Relaxed structures from a DFT study of Ge on As's site in AlAs (F-43m)

They can include metastable forms, forms that only their symmetry keeps from distorting, and reference structures, such as a clean host or a free molecule. Many lattices were held, and may come from another functional.

A supercell with the defect (32 Al, 31 As and 1 Ge atoms, charge -1), relaxed in r2SCAN:
64
Lattice="0 11.3537 0 -11.3537 0 0 0 0 11.3537" pbc="T T T"
Al -11.328 0.026 0.025
Al -5.686 0.001 0
Al -8.54 2.813 0.025
Al -2.828 2.839 0
Al -5.675 5.679 0.004
Al 0.001 5.667 0
Al -8.515 8.526 0
Al -2.84 8.514 0.004
Ge -9.935 1.419 1.42
As -4.258 1.419 1.42
As -7.089 4.264 1.41
As -1.427 4.264 1.43
As -9.935 7.096 1.42
As -4.258 7.096 1.42
As -7.089 9.927 1.43
As -1.427 9.927 1.41
Al -8.54 0.026 2.812
Al -2.828 0.001 2.838
Al -11.328 2.813 2.813
Al -5.686 2.839 2.838
Al -8.515 5.667 2.838
Al -2.84 5.679 2.833
Al -5.675 8.514 2.833
Al 0.001 8.526 2.838
As -7.089 1.409 4.265
As -1.427 1.429 4.265
As -9.945 4.264 4.265
As -4.258 4.257 4.258
As -7.097 7.096 4.258
As -1.419 7.096 4.258
As -9.925 9.927 4.265
As -4.258 9.934 4.258
Al -5.675 0.005 5.678
Al 0.001 0.001 5.666
Al -8.515 2.839 5.666
Al -2.84 2.834 5.678
Al -11.349 5.679 5.678
Al -5.678 5.675 5.675
Al -8.52 8.514 5.678
Al -2.836 8.518 5.675
As -9.935 1.419 7.096
As -4.258 1.419 7.097
As -7.097 4.257 7.096
As -1.419 4.257 7.097
As -9.935 7.096 7.097
As -4.258 7.096 7.097
As -7.097 9.934 7.097
As -1.419 9.934 7.097
Al -8.515 0.001 8.525
Al -2.84 0.005 8.513
Al -5.675 2.834 8.513
Al 0.001 2.839 8.525
Al -8.52 5.679 8.513
Al -2.836 5.675 8.517
Al -11.349 8.514 8.513
Al -5.678 8.518 8.517
As -7.089 1.429 9.928
As -1.427 1.409 9.928
As -9.925 4.264 9.928
As -4.258 4.257 9.935
As -7.097 7.096 9.935
As -1.419 7.096 9.935
As -9.945 9.927 9.928
As -4.258 9.934 9.935

A supercell with the defect (108 Al, 107 As and 1 Ge atoms, charge -1), relaxed in r2SCAN:
216
Lattice="0 17.0306 0 -17.0306 0 0 0 0 17.0306" pbc="T T T"
Al -17.005 0.025 0.023
Al -11.369 -0.001 0
Al -5.672 0.002 0.001
Al -14.218 2.813 0.026
Al -8.52 2.837 0.002
Al -2.823 2.839 -0.001
Al -11.351 5.679 0.007
Al -5.676 5.676 -0.001
Al -0.001 5.662 0
Al -14.194 8.51 0.002
Al -8.513 8.517 0
Al -2.837 8.515 -0.001
Al -17.029 11.359 0.001
Al -11.355 11.355 -0.001
Al -5.679 11.352 0
Al -14.192 14.207 -0.001
Al -8.516 14.193 -0.001
Al -2.841 14.19 0.006
Ge -15.612 1.418 1.42
As -9.941 1.419 1.42
As -4.252 1.419 1.419
As -12.765 4.266 1.409
As -7.096 4.257 1.419
As -1.429 4.267 1.43
As -15.612 7.09 1.42
As -9.928 7.102 1.42
As -4.264 7.103 1.419
As -12.774 9.934 1.419
As -7.096 9.934 1.419
As -1.418 9.935 1.419
As -15.611 12.779 1.419
As -9.928 12.766 1.419
As -4.264 12.767 1.419
As -12.764 15.602 1.43
As -7.096 15.612 1.419
As -1.428 15.603 1.407
Al -14.215 0.025 2.813
Al -8.52 0.002 2.837
Al -2.822 0 2.838
Al -17.005 2.815 2.813
Al -11.369 2.839 2.839
Al -5.672 2.837 2.837
Al -14.192 5.662 2.839
Al -8.516 5.676 2.839
Al -2.841 5.68 2.832
Al -17.029 8.511 2.837
Al -11.355 8.515 2.839
Al -5.679 8.518 2.839
Al -14.194 11.359 2.837
Al -8.513 11.352 2.839
Al -2.837 11.355 2.839
Al -11.35 14.189 2.832
Al -5.675 14.194 2.839
Al 0 14.208 2.838
As -12.764 1.408 4.267
As -7.096 1.419 4.257
As -1.427 1.431 4.266
As -15.623 4.267 4.267
As -9.935 4.256 4.257
As -4.258 4.259 4.259
As -12.774 7.095 4.257
As -7.096 7.097 4.259
As -1.421 7.096 4.259
As -15.611 9.935 4.257
As -9.934 9.934 4.259
As -4.258 9.935 4.258
As -12.771 12.773 4.259
As -7.096 12.773 4.258
As -1.417 12.774 4.256
As -15.6 15.603 4.266
As -9.934 15.61 4.259
As -4.256 15.613 4.256
Al -11.35 0.006 5.68
Al -5.675 0 5.675
Al 0 0 5.661
Al -14.192 2.839 5.662
Al -8.516 2.839 5.676
Al -2.841 2.832 5.679
Al -17.024 5.68 5.68
Al -11.355 5.675 5.675
Al -5.676 5.676 5.676
Al -14.191 8.515 5.676
Al -8.516 8.515 5.677
Al -2.837 8.515 5.676
Al -11.355 11.355 5.676
Al -5.676 11.355 5.677
Al 0 11.355 5.675
Al -14.198 14.19 5.679
Al -8.516 14.193 5.676
Al -2.836 14.195 5.675
As -15.611 1.419 7.09
As -9.928 1.419 7.103
As -4.264 1.419 7.102
As -12.774 4.256 7.096
As -7.096 4.259 7.097
As -1.421 4.259 7.097
As -15.611 7.103 7.103
As -9.935 7.096 7.096
As -4.258 7.096 7.096
As -12.772 9.934 7.097
As -7.096 9.935 7.096
As -1.42 9.935 7.096
As -15.611 12.767 7.102
As -9.934 12.773 7.096
As -4.257 12.773 7.096
As -12.771 15.61 7.097
As -7.096 15.611 7.096
As -1.417 15.613 7.095
Al -14.194 0.002 8.51
Al -8.513 0 8.517
Al -2.837 0 8.514
Al -17.029 2.837 8.51
Al -11.355 2.839 8.515
Al -5.679 2.838 8.517
Al -14.192 5.676 8.515
Al -8.516 5.677 8.515
Al -2.837 5.676 8.514
Al -11.354 8.515 8.515
Al -5.676 8.515 8.515
Al 0 8.518 8.517
Al -14.192 11.352 8.517
Al -8.516 11.354 8.515
Al -2.838 11.355 8.514
Al -11.355 14.193 8.514
Al -5.676 14.192 8.514
Al 0 14.194 8.514
As -12.774 1.419 9.935
As -7.096 1.419 9.935
As -1.418 1.419 9.934
As -15.612 4.257 9.935
As -9.934 4.258 9.935
As -4.258 4.259 9.935
As -12.772 7.096 9.935
As -7.096 7.096 9.935
As -1.42 7.097 9.935
As -15.611 9.934 9.935
As -9.934 9.934 9.935
As -4.258 9.935 9.934
As -12.772 12.772 9.935
As -7.096 12.773 9.934
As -1.42 12.773 9.934
As -15.611 15.612 9.934
As -9.934 15.61 9.935
As -4.258 15.611 9.934
Al -17.029 0.002 11.358
Al -11.355 -0.001 11.355
Al -5.679 0 11.351
Al -14.194 2.837 11.359
Al -8.514 2.838 11.352
Al -2.837 2.839 11.354
Al -11.355 5.675 11.355
Al -5.676 5.677 11.354
Al -0.001 5.676 11.355
Al -14.192 8.517 11.352
Al -8.516 8.515 11.354
Al -2.838 8.515 11.354
Al -11.354 11.354 11.354
Al -5.676 11.354 11.354
Al 0 11.352 11.351
Al -14.192 14.193 11.354
Al -8.516 14.192 11.354
Al -2.837 14.193 11.354
As -15.612 1.419 12.779
As -9.928 1.419 12.767
As -4.265 1.419 12.766
As -12.772 4.259 12.773
As -7.096 4.258 12.773
As -1.418 4.256 12.774
As -15.612 7.102 12.767
As -9.935 7.096 12.773
As -4.258 7.096 12.773
As -12.772 9.934 12.773
As -7.096 9.934 12.773
As -1.42 9.934 12.772
As -15.611 12.766 12.766
As -9.935 12.773 12.773
As -4.258 12.773 12.773
As -12.774 15.612 12.774
As -7.096 15.61 12.772
As -1.421 15.61 12.772
Al -14.192 -0.001 14.207
Al -8.516 -0.001 14.193
Al -2.842 0.006 14.189
Al -11.351 2.832 14.19
Al -5.676 2.839 14.193
Al -0.001 2.839 14.207
Al -14.199 5.679 14.19
Al -8.516 5.675 14.194
Al -2.837 5.675 14.194
Al -11.355 8.514 14.194
Al -5.676 8.515 14.192
Al -0.001 8.514 14.193
Al -14.192 11.354 14.193
Al -8.516 11.354 14.192
Al -2.837 11.354 14.193
Al -17.024 14.189 14.189
Al -11.355 14.194 14.194
Al -5.676 14.193 14.193
As -12.765 1.43 15.603
As -7.096 1.419 15.612
As -1.429 1.408 15.602
As -15.601 4.266 15.603
As -9.935 4.259 15.61
As -4.257 4.256 15.613
As -12.772 7.096 15.61
As -7.096 7.096 15.611
As -1.418 7.095 15.613
As -15.612 9.934 15.612
As -9.934 9.934 15.611
As -4.258 9.934 15.61
As -12.774 12.773 15.613
As -7.096 12.772 15.61
As -1.421 12.772 15.61
As -15.623 15.602 15.602
As -9.935 15.612 15.613
As -4.258 15.61 15.61

A supercell with the defect (32 Al, 31 As and 1 Ge atoms, charge -1), relaxed in HSE06 with r2SCAN's correction to the forces for the k-mesh:
64
Lattice="0 11.3524 0 -11.3524 0 0 0 0 11.3524" pbc="T T T"
Al -11.327 0.025 0.024
Al -5.686 0.001 0
Al -8.538 2.814 0.024
Al -2.827 2.838 0
Al -5.673 5.679 0.004
Al 0.001 5.666 0
Al -8.514 8.525 0
Al -2.84 8.513 0.004
Ge -9.934 1.419 1.419
As -4.258 1.419 1.42
As -7.088 4.264 1.409
As -1.427 4.264 1.43
As -9.934 7.095 1.42
As -4.258 7.095 1.42
As -7.089 9.926 1.43
As -1.427 9.926 1.409
Al -8.539 0.025 2.813
Al -2.828 0.001 2.837
Al -11.328 2.814 2.813
Al -5.686 2.838 2.837
Al -8.514 5.666 2.837
Al -2.84 5.679 2.833
Al -5.674 8.513 2.833
Al 0.001 8.525 2.837
As -7.089 1.408 4.265
As -1.427 1.429 4.265
As -9.944 4.264 4.265
As -4.258 4.256 4.257
As -7.096 7.095 4.257
As -1.419 7.095 4.257
As -9.923 9.926 4.265
As -4.258 9.933 4.257
Al -5.674 0.005 5.678
Al 0.001 0.001 5.666
Al -8.514 2.838 5.665
Al -2.84 2.834 5.678
Al -11.347 5.679 5.678
Al -5.678 5.675 5.674
Al -8.518 8.513 5.678
Al -2.836 8.517 5.674
As -9.934 1.418 7.096
As -4.258 1.418 7.096
As -7.096 4.256 7.095
As -1.419 4.256 7.096
As -9.934 7.095 7.096
As -4.258 7.095 7.096
As -7.096 9.933 7.096
As -1.419 9.933 7.096
Al -8.514 0.001 8.524
Al -2.84 0.005 8.512
Al -5.673 2.834 8.512
Al 0.001 2.838 8.524
Al -8.518 5.679 8.512
Al -2.836 5.675 8.516
Al -11.347 8.513 8.512
Al -5.678 8.517 8.516
As -7.088 1.429 9.926
As -1.427 1.408 9.927
As -9.923 4.264 9.926
As -4.257 4.256 9.934
As -7.096 7.095 9.934
As -1.419 7.095 9.934
As -9.944 9.926 9.927
As -4.258 9.933 9.934

A supercell with the defect (32 Al, 31 As and 1 Ge atoms, charge -1), relaxed in PBEsol with r2SCAN's correction to the forces for the k-mesh:
64
Lattice="0 11.3638 0 -11.3638 0 0 0 0 11.3638" pbc="T T T"
Al -11.338 0.025 0.023
Al -5.692 0.001 0
Al -8.547 2.817 0.024
Al -2.83 2.841 0
Al -5.679 5.684 0.004
Al 0.001 5.671 0
Al -8.523 8.534 0
Al -2.843 8.521 0.004
Ge -9.944 1.42 1.421
As -4.262 1.42 1.421
As -7.097 4.267 1.41
As -1.428 4.268 1.433
As -9.944 7.102 1.421
As -4.262 7.102 1.421
As -7.096 9.936 1.433
As -1.427 9.937 1.409
Al -8.546 0.025 2.816
Al -2.829 0.001 2.84
Al -11.339 2.818 2.816
Al -5.692 2.841 2.84
Al -8.523 5.672 2.84
Al -2.843 5.685 2.836
Al -11.362 8.535 2.84
Al -5.679 8.521 2.836
As -7.096 1.408 4.269
As -1.427 1.432 4.268
As -9.956 4.268 4.269
As -4.262 4.26 4.261
As -7.104 7.102 4.261
As -1.42 7.103 4.261
As -9.931 9.937 4.268
As -4.261 9.944 4.261
Al -11.362 0.001 5.67
Al -5.679 0.005 5.684
Al -8.523 2.841 5.671
Al -2.843 2.837 5.684
Al -11.359 5.685 5.684
Al -5.684 5.68 5.68
Al -8.527 8.521 5.684
Al -2.838 8.525 5.679
As -9.944 1.42 7.103
As -4.262 1.42 7.103
As -7.104 4.26 7.103
As -1.42 4.26 7.103
As -9.944 7.102 7.103
As -4.262 7.102 7.103
As -7.104 9.943 7.103
As -1.42 9.944 7.102
Al -8.523 0.001 8.533
Al -2.843 0.005 8.519
Al -5.679 2.837 8.52
Al 0.001 2.841 8.533
Al -8.527 5.684 8.52
Al -2.839 5.68 8.525
Al -11.359 8.521 8.52
Al -5.684 8.525 8.524
As -7.097 1.431 9.938
As -1.428 1.408 9.937
As -9.932 4.267 9.938
As -4.262 4.26 9.945
As -7.104 7.102 9.945
As -1.42 7.102 9.945
As -9.956 9.936 9.937
As -4.262 9.943 9.944
